Relaxed structures: InGa5P2Sb4

Biaxial strain was applied to InGa5P2Sb4 in the (0001) plane. Positive strain is tensile. Indices refer to the conventional cell of the ordered crystal (P3m1). The atoms and the rest of the lattice relaxed, so that the only stress is the imposed one.

InGa5P2Sb4 (P3m1), relaxed in SOGGA (VASP):
{"group": "P3m1", "cell": {"a": 4.177, "c": 20.822}, "sites": [["Ga", "1a", 0, 0, 0.1882], ["Ga", "1a", 0, 0, 0.4782], ["Ga", "1c", "2/3", "1/3", 0.016], ["Ga", "1c", "2/3", "1/3", 0.3333], ["Ga", "1c", "2/3", "1/3", 0.6512], ["In", "1a", 0, 0, 0.8368], ["P", "1a", 0, 0, 0.3015], ["P", "1c", "2/3", "1/3", 0.4475], ["Sb", "1a", 0, 0, 0.606], ["Sb", "1a", 0, 0, 0.9703], ["Sb", "1c", "2/3", "1/3", 0.142], ["Sb", "1c", "2/3", "1/3", 0.7771]]}

InGa5P2Sb4 (P3m1), -1.5% biaxial strain in the (0001) plane, relaxed in r2SCAN (VASP):
{"group": "P3m1", "cell": {"a": 4.149, "c": 21.113}, "sites": [["Ga", "1a", 0, 0, 0.1885], ["Ga", "1a", 0, 0, 0.4788], ["Ga", "1c", "2/3", "1/3", 0.0167], ["Ga", "1c", "2/3", "1/3", 0.3336], ["Ga", "1c", "2/3", "1/3", 0.6517], ["In", "1a", 0, 0, 0.8375], ["P", "1a", 0, 0, 0.3005], ["P", "1c", "2/3", "1/3", 0.4468], ["Sb", "1a", 0, 0, 0.6056], ["Sb", "1a", 0, 0, 0.9701], ["Sb", "1c", "2/3", "1/3", 0.1415], ["Sb", "1c", "2/3", "1/3", 0.7766]]}

InGa5P2Sb4 (P3m1), -1.5% biaxial strain in the (0001) plane, relaxed in PBEsol (VASP):
{"group": "P3m1", "cell": {"a": 4.132, "c": 21.039}, "sites": [["Ga", "1a", 0, 0, 0.1887], ["Ga", "1a", 0, 0, 0.4787], ["Ga", "1c", "2/3", "1/3", 0.0166], ["Ga", "1c", "2/3", "1/3", 0.3336], ["Ga", "1c", "2/3", "1/3", 0.6517], ["In", "1a", 0, 0, 0.8375], ["P", "1a", 0, 0, 0.301], ["P", "1c", "2/3", "1/3", 0.447], ["Sb", "1a", 0, 0, 0.6054], ["Sb", "1a", 0, 0, 0.9699], ["Sb", "1c", "2/3", "1/3", 0.1415], ["Sb", "1c", "2/3", "1/3", 0.7765]]}

InGa5P2Sb4 (P3m1), -1.5% biaxial strain in the (0001) plane, relaxed in SOGGA (VASP):
{"group": "P3m1", "cell": {"a": 4.114, "c": 20.967}, "sites": [["Ga", "1a", 0, 0, 0.1892], ["Ga", "1a", 0, 0, 0.4782], ["Ga", "1c", "2/3", "1/3", 0.017], ["Ga", "1c", "2/3", "1/3", 0.3336], ["Ga", "1c", "2/3", "1/3", 0.6514], ["In", "1a", 0, 0, 0.8377], ["P", "1a", 0, 0, 0.3013], ["P", "1c", "2/3", "1/3", 0.4469], ["Sb", "1a", 0, 0, 0.6049], ["Sb", "1a", 0, 0, 0.97], ["Sb", "1c", "2/3", "1/3", 0.1417], ["Sb", "1c", "2/3", "1/3", 0.7762]]}

InGa5P2Sb4 (P3m1), -0.75% biaxial strain in the (0001) plane, relaxed in r2SCAN (VASP):
{"group": "P3m1", "cell": {"a": 4.181, "c": 21.052}, "sites": [["Ga", "1a", 0, 0, 0.188], ["Ga", "1a", 0, 0, 0.479], ["Ga", "1c", "2/3", "1/3", 0.0162], ["Ga", "1c", "2/3", "1/3", 0.3336], ["Ga", "1c", "2/3", "1/3", 0.6517], ["In", "1a", 0, 0, 0.837], ["P", "1a", 0, 0, 0.3005], ["P", "1c", "2/3", "1/3", 0.4471], ["Sb", "1a", 0, 0, 0.6062], ["Sb", "1a", 0, 0, 0.9702], ["Sb", "1c", "2/3", "1/3", 0.1415], ["Sb", "1c", "2/3", "1/3", 0.7771]]}

InGa5P2Sb4 (P3m1), -0.75% biaxial strain in the (0001) plane, relaxed in PBEsol (VASP):
{"group": "P3m1", "cell": {"a": 4.164, "c": 20.971}, "sites": [["Ga", "1a", 0, 0, 0.1883], ["Ga", "1a", 0, 0, 0.4786], ["Ga", "1c", "2/3", "1/3", 0.0162], ["Ga", "1c", "2/3", "1/3", 0.3335], ["Ga", "1c", "2/3", "1/3", 0.6516], ["In", "1a", 0, 0, 0.8371], ["P", "1a", 0, 0, 0.301], ["P", "1c", "2/3", "1/3", 0.4472], ["Sb", "1a", 0, 0, 0.6058], ["Sb", "1a", 0, 0, 0.97], ["Sb", "1c", "2/3", "1/3", 0.1416], ["Sb", "1c", "2/3", "1/3", 0.777]]}

InGa5P2Sb4 (P3m1), -0.75% biaxial strain in the (0001) plane, relaxed in SOGGA (VASP):
{"group": "P3m1", "cell": {"a": 4.145, "c": 20.894}, "sites": [["Ga", "1a", 0, 0, 0.1886], ["Ga", "1a", 0, 0, 0.4782], ["Ga", "1c", "2/3", "1/3", 0.0165], ["Ga", "1c", "2/3", "1/3", 0.3334], ["Ga", "1c", "2/3", "1/3", 0.6513], ["In", "1a", 0, 0, 0.8373], ["P", "1a", 0, 0, 0.3014], ["P", "1c", "2/3", "1/3", 0.4472], ["Sb", "1a", 0, 0, 0.6054], ["Sb", "1a", 0, 0, 0.9701], ["Sb", "1c", "2/3", "1/3", 0.1418], ["Sb", "1c", "2/3", "1/3", 0.7766]]}

InGa5P2Sb4 (P3m1), +0.75% biaxial strain in the (0001) plane, relaxed in r2SCAN (VASP):
{"group": "P3m1", "cell": {"a": 4.244, "c": 20.932}, "sites": [["Ga", "1a", 0, 0, 0.1871], ["Ga", "1a", 0, 0, 0.479], ["Ga", "1c", "2/3", "1/3", 0.0153], ["Ga", "1c", "2/3", "1/3", 0.3333], ["Ga", "1c", "2/3", "1/3", 0.6515], ["In", "1a", 0, 0, 0.8362], ["P", "1a", 0, 0, 0.3006], ["P", "1c", "2/3", "1/3", 0.4475], ["Sb", "1a", 0, 0, 0.6072], ["Sb", "1a", 0, 0, 0.9704], ["Sb", "1c", "2/3", "1/3", 0.1417], ["Sb", "1c", "2/3", "1/3", 0.778]]}

InGa5P2Sb4 (P3m1), +0.75% biaxial strain in the (0001) plane, relaxed in PBEsol (VASP):
{"group": "P3m1", "cell": {"a": 4.227, "c": 20.839}, "sites": [["Ga", "1a", 0, 0, 0.1875], ["Ga", "1a", 0, 0, 0.4786], ["Ga", "1c", "2/3", "1/3", 0.0154], ["Ga", "1c", "2/3", "1/3", 0.3332], ["Ga", "1c", "2/3", "1/3", 0.6512], ["In", "1a", 0, 0, 0.8363], ["P", "1a", 0, 0, 0.3012], ["P", "1c", "2/3", "1/3", 0.4477], ["Sb", "1a", 0, 0, 0.6068], ["Sb", "1a", 0, 0, 0.9704], ["Sb", "1c", "2/3", "1/3", 0.1419], ["Sb", "1c", "2/3", "1/3", 0.7778]]}

InGa5P2Sb4 (P3m1), +0.75% biaxial strain in the (0001) plane, relaxed in SOGGA (VASP):
{"group": "P3m1", "cell": {"a": 4.208, "c": 20.758}, "sites": [["Ga", "1a", 0, 0, 0.1878], ["Ga", "1a", 0, 0, 0.4782], ["Ga", "1c", "2/3", "1/3", 0.0156], ["Ga", "1c", "2/3", "1/3", 0.3332], ["Ga", "1c", "2/3", "1/3", 0.651], ["In", "1a", 0, 0, 0.8364], ["P", "1a", 0, 0, 0.3015], ["P", "1c", "2/3", "1/3", 0.4478], ["Sb", "1a", 0, 0, 0.6064], ["Sb", "1a", 0, 0, 0.9705], ["Sb", "1c", "2/3", "1/3", 0.1421], ["Sb", "1c", "2/3", "1/3", 0.7775]]}

InGa5P2Sb4 (P3m1), +1.5% biaxial strain in the (0001) plane, relaxed in r2SCAN (VASP):
{"group": "P3m1", "cell": {"a": 4.275, "c": 20.875}, "sites": [["Ga", "1a", 0, 0, 0.1868], ["Ga", "1a", 0, 0, 0.4791], ["Ga", "1c", "2/3", "1/3", 0.0149], ["Ga", "1c", "2/3", "1/3", 0.3333], ["Ga", "1c", "2/3", "1/3", 0.6515], ["In", "1a", 0, 0, 0.8358], ["P", "1a", 0, 0, 0.3006], ["P", "1c", "2/3", "1/3", 0.4478], ["Sb", "1a", 0, 0, 0.6076], ["Sb", "1a", 0, 0, 0.9705], ["Sb", "1c", "2/3", "1/3", 0.1418], ["Sb", "1c", "2/3", "1/3", 0.7784]]}

InGa5P2Sb4 (P3m1), +1.5% biaxial strain in the (0001) plane, relaxed in PBEsol (VASP):
{"group": "P3m1", "cell": {"a": 4.258, "c": 20.777}, "sites": [["Ga", "1a", 0, 0, 0.1871], ["Ga", "1a", 0, 0, 0.4786], ["Ga", "1c", "2/3", "1/3", 0.015], ["Ga", "1c", "2/3", "1/3", 0.3331], ["Ga", "1c", "2/3", "1/3", 0.6511], ["In", "1a", 0, 0, 0.8358], ["P", "1a", 0, 0, 0.3013], ["P", "1c", "2/3", "1/3", 0.448], ["Sb", "1a", 0, 0, 0.6072], ["Sb", "1a", 0, 0, 0.9705], ["Sb", "1c", "2/3", "1/3", 0.1421], ["Sb", "1c", "2/3", "1/3", 0.7782]]}

InGa5P2Sb4 (P3m1), +1.5% biaxial strain in the (0001) plane, relaxed in SOGGA (VASP):
{"group": "P3m1", "cell": {"a": 4.239, "c": 20.692}, "sites": [["Ga", "1a", 0, 0, 0.1874], ["Ga", "1a", 0, 0, 0.4782], ["Ga", "1c", "2/3", "1/3", 0.0151], ["Ga", "1c", "2/3", "1/3", 0.3331], ["Ga", "1c", "2/3", "1/3", 0.6509], ["In", "1a", 0, 0, 0.836], ["P", "1a", 0, 0, 0.3016], ["P", "1c", "2/3", "1/3", 0.448], ["Sb", "1a", 0, 0, 0.6069], ["Sb", "1a", 0, 0, 0.9706], ["Sb", "1c", "2/3", "1/3", 0.1422], ["Sb", "1c", "2/3", "1/3", 0.778]]}

InGa5P2Sb4 (P3m1), +1.5% biaxial strain in the (0001) plane, other dimensions held, relaxed in r2SCAN (VASP):
{"group": "P3m1", "cell": {"a": 4.275, "c": 20.991}, "sites": [["Ga", "1a", 0, 0, 0.1869], ["Ga", "1a", 0, 0, 0.4792], ["Ga", "1c", "2/3", "1/3", 0.0151], ["Ga", "1c", "2/3", "1/3", 0.3333], ["Ga", "1c", "2/3", "1/3", 0.6516], ["In", "1a", 0, 0, 0.8359], ["P", "1a", 0, 0, 0.3004], ["P", "1c", "2/3", "1/3", 0.4476], ["Sb", "1a", 0, 0, 0.6075], ["Sb", "1a", 0, 0, 0.9705], ["Sb", "1c", "2/3", "1/3", 0.1417], ["Sb", "1c", "2/3", "1/3", 0.7783]]}

InGa5P2Sb4 (P3m1), +1.5% biaxial strain in the (0001) plane, other dimensions held, relaxed in PBEsol (VASP):
{"group": "P3m1", "cell": {"a": 4.258, "c": 20.904}, "sites": [["Ga", "1a", 0, 0, 0.1873], ["Ga", "1a", 0, 0, 0.4787], ["Ga", "1c", "2/3", "1/3", 0.0152], ["Ga", "1c", "2/3", "1/3", 0.3332], ["Ga", "1c", "2/3", "1/3", 0.6512], ["In", "1a", 0, 0, 0.836], ["P", "1a", 0, 0, 0.3011], ["P", "1c", "2/3", "1/3", 0.4477], ["Sb", "1a", 0, 0, 0.6071], ["Sb", "1a", 0, 0, 0.9704], ["Sb", "1c", "2/3", "1/3", 0.142], ["Sb", "1c", "2/3", "1/3", 0.7781]]}

InGa5P2Sb4 (P3m1), +1.5% biaxial strain in the (0001) plane, other dimensions held, relaxed in SOGGA (VASP):
{"group": "P3m1", "cell": {"a": 4.239, "c": 20.823}, "sites": [["Ga", "1a", 0, 0, 0.1876], ["Ga", "1a", 0, 0, 0.4783], ["Ga", "1c", "2/3", "1/3", 0.0154], ["Ga", "1c", "2/3", "1/3", 0.3332], ["Ga", "1c", "2/3", "1/3", 0.651], ["In", "1a", 0, 0, 0.8361], ["P", "1a", 0, 0, 0.3014], ["P", "1c", "2/3", "1/3", 0.4478], ["Sb", "1a", 0, 0, 0.6068], ["Sb", "1a", 0, 0, 0.9705], ["Sb", "1c", "2/3", "1/3", 0.1421], ["Sb", "1c", "2/3", "1/3", 0.7778]]}
